Relaxed structures: SrBiFeNbO6

Biaxial strain was applied to SrBiFeNbO6 in the (0001) plane. Positive strain is tensile. The atoms and the rest of the lattice relaxed, so that the only stress is the imposed one.

SrBiFeNbO6 (R3), spin-polarized, relaxed in r2SCAN (our DFT code):
{"group": "R3", "cell": {"a": 5.771, "c": 13.711}, "sites": [["Bi", "3a", 0, 0, 0.5248], ["Fe", "3a", 0, 0, 0.2459], ["Nb", "3a", 0, 0, 0.7496], ["O", "9b", 0.0107, 0.438, 0.4837], ["O", "9b", 0.1168, 0.7495, 0.309], ["Sr", "3a", 0, 0, 0.0045]]}

SrBiFeNbO6 (R3), spin-polarized, relaxed in mBEEF (VASP):
{"group": "R3", "cell": {"a": 5.805, "c": 13.981}, "sites": [["Bi", "3a", 0, 0, 0.5298], ["Fe", "3a", 0, 0, 0.2497], ["Nb", "3a", 0, 0, 0.7513], ["O", "9b", 0.0144, 0.4418, 0.4806], ["O", "9b", 0.1168, 0.749, 0.3077], ["Sr", "3a", 0, 0, 0.0074]]}

SrBiFeNbO6 (R3), -0.75% biaxial strain in the (0001) plane, spin-polarized, relaxed in r2SCAN (our DFT code):
{"group": "R3", "cell": {"a": 5.728, "c": 13.787}, "sites": [["Bi", "3a", 0, 0, 0.5252], ["Fe", "3a", 0, 0, 0.2451], ["Nb", "3a", 0, 0, 0.7492], ["O", "9b", 0.0091, 0.437, 0.4835], ["O", "9b", 0.1171, 0.7512, 0.3095], ["Sr", "3a", 0, 0, 0.0043]]}

SrBiFeNbO6 (R3), -0.75% biaxial strain in the (0001) plane, spin-polarized, relaxed in PBEsol (our DFT code):
{"group": "R3", "cell": {"a": 5.637, "c": 13.796}, "sites": [["Bi", "3a", 0, 0, 0.5229], ["Fe", "3a", 0, 0, 0.2405], ["Nb", "3a", 0, 0, 0.7463], ["O", "9b", 0.0036, 0.4318, 0.4848], ["O", "9b", 0.1183, 0.7608, 0.3125], ["Sr", "3a", 0, 0, 0.0011]]}

SrBiFeNbO6 (R3), -0.75% biaxial strain in the (0001) plane, spin-polarized, relaxed in mBEEF (VASP):
{"group": "R3", "cell": {"a": 5.759, "c": 14.044}, "sites": [["Bi", "3a", 0, 0, 0.5304], ["Fe", "3a", 0, 0, 0.2475], ["Nb", "3a", 0, 0, 0.751], ["O", "9b", 0.0126, 0.4412, 0.4807], ["O", "9b", 0.1171, 0.7506, 0.3083], ["Sr", "3a", 0, 0, 0.0071]]}

SrBiFeNbO6 (R3), -0.75% biaxial strain in the (0001) plane, spin-polarized, relaxed in HSE06 (our DFT code):
{"group": "R3", "cell": {"a": 5.733, "c": 13.919}, "sites": [["Bi", "3a", 0, 0, 0.5291], ["Fe", "3a", 0, 0, 0.2452], ["Nb", "3a", 0, 0, 0.7498], ["O", "9b", 0.0114, 0.4404, 0.4816], ["O", "9b", 0.116, 0.7467, 0.3092], ["Sr", "3a", 0, 0, 0.0064]]}

SrBiFeNbO6 (R3), -1.5% biaxial strain in the (0001) plane, spin-polarized, relaxed in r2SCAN (our DFT code):
{"group": "R3", "cell": {"a": 5.685, "c": 13.871}, "sites": [["Bi", "3a", 0, 0, 0.5257], ["Fe", "3a", 0, 0, 0.2439], ["Nb", "3a", 0, 0, 0.7488], ["O", "9b", 0.0075, 0.436, 0.4834], ["O", "9b", 0.1175, 0.7531, 0.3101], ["Sr", "3a", 0, 0, 0.0041]]}

SrBiFeNbO6 (R3), -1.5% biaxial strain in the (0001) plane, spin-polarized, relaxed in PBEsol (our DFT code):
{"group": "R3", "cell": {"a": 5.595, "c": 13.905}, "sites": [["Bi", "3a", 0, 0, 0.4765], ["Fe", "3a", 0, 0, 0.7601], ["Nb", "3a", 0, 0, 0.2542], ["O", "9b", 0.0225, 0.5698, 0.0203], ["O", "9b", 0.098, 0.3355, 0.8487], ["Sr", "3a", 0, 0, 0.999]]}

SrBiFeNbO6 (R3), -1.5% biaxial strain in the (0001) plane, spin-polarized, relaxed in mBEEF (VASP):
{"group": "R3", "cell": {"a": 5.716, "c": 14.12}, "sites": [["Bi", "3a", 0, 0, 0.4692], ["Fe", "3a", 0, 0, 0.7535], ["Nb", "3a", 0, 0, 0.2494], ["O", "9b", 0.032, 0.5814, 0.0245], ["O", "9b", 0.1068, 0.3443, 0.8527], ["Sr", "3a", 0, 0, 0.9931]]}

SrBiFeNbO6 (R3), -1.5% biaxial strain in the (0001) plane, spin-polarized, relaxed in HSE06 (our DFT code):
{"group": "R3", "cell": {"a": 5.689, "c": 13.998}, "sites": [["Bi", "3a", 0, 0, 0.5295], ["Fe", "3a", 0, 0, 0.2446], ["Nb", "3a", 0, 0, 0.7494], ["O", "9b", 0.0099, 0.4395, 0.4814], ["O", "9b", 0.116, 0.7479, 0.3097], ["Sr", "3a", 0, 0, 0.0064]]}

SrBiFeNbO6 (R3), -2.25% biaxial strain in the (0001) plane, spin-polarized, relaxed in r2SCAN (our DFT code):
{"group": "R3", "cell": {"a": 5.642, "c": 13.962}, "sites": [["Bi", "3a", 0, 0, 0.4738], ["Fe", "3a", 0, 0, 0.7572], ["Nb", "3a", 0, 0, 0.2517], ["O", "9b", 0.0293, 0.5778, 0.0227], ["O", "9b", 0.1017, 0.3393, 0.8501], ["Sr", "3a", 0, 0, 0.9961]]}

SrBiFeNbO6 (R3), -2.25% biaxial strain in the (0001) plane, spin-polarized, relaxed in PBEsol (our DFT code):
{"group": "R3", "cell": {"a": 5.552, "c": 14.029}, "sites": [["Bi", "3a", 0, 0, 0.4758], ["Fe", "3a", 0, 0, 0.7606], ["Nb", "3a", 0, 0, 0.2547], ["O", "9b", 0.0207, 0.5668, 0.0198], ["O", "9b", 0.0975, 0.3341, 0.8491], ["Sr", "3a", 0, 0, 0.9992]]}

SrBiFeNbO6 (R3), -2.25% biaxial strain in the (0001) plane, spin-polarized, relaxed in mBEEF (VASP):
{"group": "R3", "cell": {"a": 5.672, "c": 14.198}, "sites": [["Bi", "3a", 0, 0, 0.5316], ["Fe", "3a", 0, 0, 0.2444], ["Nb", "3a", 0, 0, 0.7502], ["O", "9b", 0.0093, 0.4396, 0.4806], ["O", "9b", 0.1178, 0.754, 0.3094], ["Sr", "3a", 0, 0, 0.0066]]}

SrBiFeNbO6 (R3), -2.25% biaxial strain in the (0001) plane, other dimensions held, spin-polarized, relaxed in r2SCAN (our DFT code):
{"group": "R3", "cell": {"a": 5.642, "c": 13.71}, "sites": [["Bi", "3a", 0, 0, 0.5225], ["Fe", "3a", 0, 0, 0.2438], ["Nb", "3a", 0, 0, 0.7478], ["O", "9b", 0.0063, 0.4322, 0.4845], ["O", "9b", 0.1166, 0.7536, 0.3109], ["Sr", "3a", 0, 0, 0.0026]]}

SrBiFeNbO6 (R3), -2.25% biaxial strain in the (0001) plane, other dimensions held, spin-polarized, relaxed in PBEsol (our DFT code):
{"group": "R3", "cell": {"a": 5.552, "c": 13.69}, "sites": [["Bi", "3a", 0, 0, 0.4813], ["Fe", "3a", 0, 0, 0.7591], ["Nb", "3a", 0, 0, 0.2553], ["O", "9b", 0.0205, 0.5695, 0.0193], ["O", "9b", 0.0942, 0.3346, 0.8474], ["Sr", "3a", 0, 0, 0.001]]}

SrBiFeNbO6 (R3), -2.25% biaxial strain in the (0001) plane, other dimensions held, spin-polarized, relaxed in mBEEF (VASP):
{"group": "R3", "cell": {"a": 5.672, "c": 13.98}, "sites": [["Bi", "3a", 0, 0, 0.5288], ["Fe", "3a", 0, 0, 0.2446], ["Nb", "3a", 0, 0, 0.7499], ["O", "9b", 0.0095, 0.4373, 0.4818], ["O", "9b", 0.1174, 0.753, 0.3097], ["Sr", "3a", 0, 0, 0.0052]]}

SrBiFeNbO6 (R3), -2.25% biaxial strain in the (0001) plane, other dimensions held, spin-polarized, relaxed in HSE06 (our DFT code):
{"group": "R3", "cell": {"a": 5.646, "c": 13.845}, "sites": [["Bi", "3a", 0, 0, 0.5268], ["Fe", "3a", 0, 0, 0.2446], ["Nb", "3a", 0, 0, 0.7487], ["O", "9b", 0.0088, 0.4359, 0.4824], ["O", "9b", 0.1154, 0.748, 0.3103], ["Sr", "3a", 0, 0, 0.005]]}
